Relaxed structures: Sr2InReO6

Films of Sr2InReO6 with (010) faces were cut to different thicknesses. Each has the bulk's composition, and bare surfaces. The in-plane lattice was held at the bulk's, and all atoms relaxed.

Sr2InReO6 (P21/c), spin-polarized, relaxed in PBEsol:
{"group": "P2_1/c", "cell": {"a": 5.671, "b": 5.73, "c": 9.819, "beta": 125.06}, "sites": [["In", "2a", 0, 0, 0], ["O", "4e", 0.1876, 0.5195, 0.7624], ["O", "4e", 0.2639, 0.2016, 0.5384], ["O", "4e", 0.3422, 0.7239, 0.5412], ["Re", "2d", 0.5, 0, 0.5], ["Sr", "4e", 0.258, 0.5363, 0.2501]]}

Sr2InReO6 (P21/c), spin-polarized, relaxed in r2SCAN:
{"group": "P2_1/c", "cell": {"a": 5.698, "b": 5.766, "c": 9.828, "beta": 125.09}, "sites": [["In", "2a", 0, 0, 0], ["O", "4e", 0.1957, 0.5193, 0.7638], ["O", "4e", 0.2618, 0.2014, 0.533], ["O", "4e", 0.3331, 0.7207, 0.5396], ["Re", "2d", 0.5, 0, 0.5], ["Sr", "4e", 0.2579, 0.5319, 0.251]]}

The (010) surface of Sr2InReO6 (P21/c), 8.6 Å film, spin-polarized, relaxed in HSE06:
30
Lattice="5.6845 -0.0065 0 -0.0389 8.0206 0 0 0 21.2957" pbc="T T F"
O 4.291 0.15 6.669
O 4.612 3.924 6.745
Sr 5.553 5.972 7.533
O 2.401 1.882 7.66
Re 2.928 0.059 7.805
In 2.927 3.955 7.815
Sr 5.642 2.068 7.871
O 3.011 6.148 7.901
O 1.102 7.8 8.839
O 1.101 4.264 8.917
O 3.805 0.238 9.498
O 4.048 3.774 9.642
Sr 2.771 5.995 10.388
O 0.324 2.116 10.544
In 0 0 10.648
Re -0.019 4.01 10.648
O 5.322 5.898 10.752
Sr 2.874 2.019 10.908
O 1.598 4.24 11.654
O 1.84 7.776 11.797
O 4.544 3.75 12.378
O 4.544 0.214 12.456
O 2.634 1.866 13.395
Sr 0.004 5.946 13.425
In 2.719 4.059 13.481
Re 2.717 7.955 13.49
O 3.244 6.132 13.636
Sr 0.093 2.042 13.763
O 1.034 4.09 14.55
O 1.355 7.865 14.626

The (010) surface of Sr2InReO6 (P21/c), 8.6 Å film, spin-polarized, relaxed in PBEsol:
30
Lattice="5.6706 0 0 -0.0295 8.0371 0 0 0 21.2957" pbc="T T F"
O 4.603 3.959 6.74
O 4.351 0.182 6.793
O 2.296 1.854 7.441
Sr 5.498 6.024 7.554
Re 2.878 0.126 7.841
In 2.89 3.982 7.772
Sr 5.583 2.12 7.927
O 2.985 6.204 7.884
O 1.097 7.859 8.798
O 1.088 4.296 8.932
O 3.767 0.249 9.514
O 4.015 3.72 9.6
Sr 2.759 5.97 10.335
In 0 0 10.648
O 0.386 2.097 10.594
Re -0.015 4.019 10.648
O 5.255 5.94 10.702
Sr 2.883 2.067 10.961
O 1.626 4.317 11.696
O 1.875 7.789 11.782
O 4.553 3.741 12.364
O 4.544 0.179 12.498
O 2.656 1.833 13.411
Sr 0.058 5.917 13.369
In 2.751 4.055 13.523
Re 2.763 7.911 13.455
Sr 0.143 2.013 13.742
O 3.345 6.183 13.855
O 1.29 7.855 14.503
O 1.038 4.078 14.556

The (010) surface of Sr2InReO6 (P21/c), 8.6 Å film, spin-polarized, relaxed in r2SCAN:
30
Lattice="5.6985 -0.0069 0 -0.0394 8.0419 0 0 0 21.2957" pbc="T T F"
O 4.28 0.157 6.641
O 4.636 3.929 6.737
Sr 5.584 5.991 7.527
O 2.433 1.895 7.727
Re 2.939 0.05 7.803
In 2.939 3.973 7.803
Sr 5.661 2.07 7.88
O 3.04 6.159 7.904
O 1.104 7.811 8.84
O 1.109 4.289 8.917
O 3.811 0.224 9.508
O 4.053 3.799 9.635
Sr 2.785 6.001 10.408
O 0.319 2.115 10.526
In 0 0 10.648
Re -0.02 4.021 10.648
O 5.34 5.92 10.769
Sr 2.874 2.034 10.888
O 1.606 4.236 11.661
O 1.848 7.811 11.787
O 4.55 3.746 12.379
O 4.555 0.224 12.456
O 2.619 1.877 13.391
Sr -0.002 5.965 13.416
In 2.72 4.062 13.493
Re 2.72 7.985 13.492
O 3.226 6.14 13.569
Sr 0.075 2.044 13.769
O 1.023 4.106 14.558
O 1.379 7.878 14.655

The (010) surface of Sr2InReO6 (P21/c), 11.5 Å film, spin-polarized, relaxed in HSE06:
40
Lattice="5.6845 -0.0065 0 -0.0389 8.0206 0 0 0 24.1606" pbc="T T F"
O 4.338 0.14 6.673
O 4.652 3.931 6.724
Sr 5.593 5.963 7.534
O 2.455 1.879 7.648
Re 2.978 0.053 7.81
Sr 0.006 2.084 7.83
In 2.975 3.959 7.812
O 3.071 6.149 7.943
O 1.122 7.807 8.783
O 1.169 4.259 8.933
O 3.795 0.232 9.535
O 4.096 3.733 9.616
O 0.351 2.1 10.522
Sr 2.76 5.993 10.455
Re 0.005 3.986 10.641
In -0.002 8.014 10.579
O 5.322 5.889 10.703
Sr 2.841 2.021 10.918
O 1.564 4.225 11.78
O 1.68 7.731 11.885
O 4.542 3.718 12.276
O 4.426 0.212 12.381
Sr -0.021 6.034 13.242
O 2.499 1.881 13.457
Re 2.828 7.993 13.519
In 2.86 4 13.582
O 3.173 6.107 13.639
Sr 5.622 1.98 13.706
O 1.234 7.747 14.545
O 0.933 4.246 14.626
O 4.031 0.245 15.227
O 3.984 3.794 15.377
O 0.249 2.142 16.217
Sr 2.829 6.091 16.331
In 0.113 7.972 16.348
Re 0.117 4.067 16.351
O 5.277 5.886 16.513
Sr 2.77 1.956 16.627
O 1.791 7.945 17.436
O 1.477 4.153 17.488

The (010) surface of Sr2InReO6 (P21/c), 11.5 Å film, spin-polarized, relaxed in PBEsol:
40
Lattice="5.6706 0 0 -0.0295 8.0371 0 0 0 24.1606" pbc="T T F"
O 4.628 3.964 6.731
O 4.355 0.145 6.779
O 2.361 1.85 7.46
Sr 5.525 5.998 7.601
In 2.938 3.981 7.803
Re 2.92 0.109 7.864
Sr 5.627 2.113 7.872
O 3.04 6.194 7.988
O 1.102 7.879 8.72
O 1.141 4.269 8.929
O 3.767 0.229 9.546
O 4.077 3.648 9.589
O 0.459 2.072 10.523
Sr 2.815 5.967 10.476
Re 0.04 3.973 10.624
O 5.313 5.925 10.619
In 0.038 8.036 10.594
Sr 2.896 2.024 11.013
O 1.618 4.271 11.791
O 1.75 7.724 11.905
O 4.6 3.706 12.255
O 4.468 0.253 12.369
Sr 0.046 6.043 13.148
O 2.492 1.907 13.542
Re 2.86 7.991 13.537
In 2.888 4.017 13.567
O 3.28 6.091 13.638
Sr -0.005 1.948 13.684
O 0.917 4.247 14.614
O 1.227 7.666 14.572
O 3.991 0.251 15.232
O 3.952 3.861 15.441
O 0.22 2.176 16.172
Re 0.07 4.127 16.297
Sr 2.777 6.131 16.288
In 0.088 7.999 16.358
Sr 2.704 1.98 16.559
O 5.181 5.868 16.7
O 1.505 4.163 17.382
O 1.778 7.983 17.43

The (010) surface of Sr2InReO6 (P21/c), 11.5 Å film, spin-polarized, relaxed in r2SCAN:
40
Lattice="5.6985 -0.0069 0 -0.0394 8.0419 0 0 0 24.1606" pbc="T T F"
O 4.336 0.144 6.65
O 4.675 3.935 6.72
Sr 5.621 5.981 7.535
O 2.474 1.889 7.689
Re 2.985 0.047 7.802
Sr 0.004 2.085 7.847
In 2.982 3.974 7.798
O 3.092 6.16 7.941
O 1.127 7.822 8.793
O 1.176 4.278 8.932
O 3.798 0.226 9.539
O 4.099 3.747 9.608
O 0.342 2.101 10.519
Sr 2.765 6.005 10.459
Re 0 4 10.642
In -0.01 8.034 10.584
O 5.331 5.91 10.702
Sr 2.839 2.029 10.902
O 1.573 4.234 11.784
O 1.682 7.757 11.883
O 4.551 3.733 12.277
O 4.442 0.21 12.377
Sr -0.03 6.053 13.258
O 2.502 1.892 13.459
Re 2.83 8.018 13.518
In 2.859 4.01 13.576
O 3.172 6.118 13.641
Sr 5.634 1.98 13.702
O 0.929 4.25 14.622
O 1.23 7.772 14.553
O 4.045 0.254 15.229
O 3.996 3.797 15.368
O 0.262 2.142 16.22
Sr 2.834 6.103 16.313
Re 0.116 4.071 16.358
In 0.114 7.998 16.362
O 5.303 5.907 16.472
Sr 2.791 1.963 16.626
O 1.806 7.96 17.441
O 1.467 4.168 17.51
